Relaxed structures: GeO2

The crystal structure of GeO2 was changed from C2/c to anatase, P41212, P3221 or rutile. The composition was held, and the atoms and the lattice relaxed within each structure's symmetry.

GeO2 (P41212), relaxed in PBEsol (Quantum ESPRESSO):
{"group": "P4_12_12", "cell": {"a": 4.966, "c": 7.171}, "sites": [["Ge", "4a", 0.1749, 0.825, 0.25], ["O", "8b", 0.1696, 0.2255, 0.7918]]}
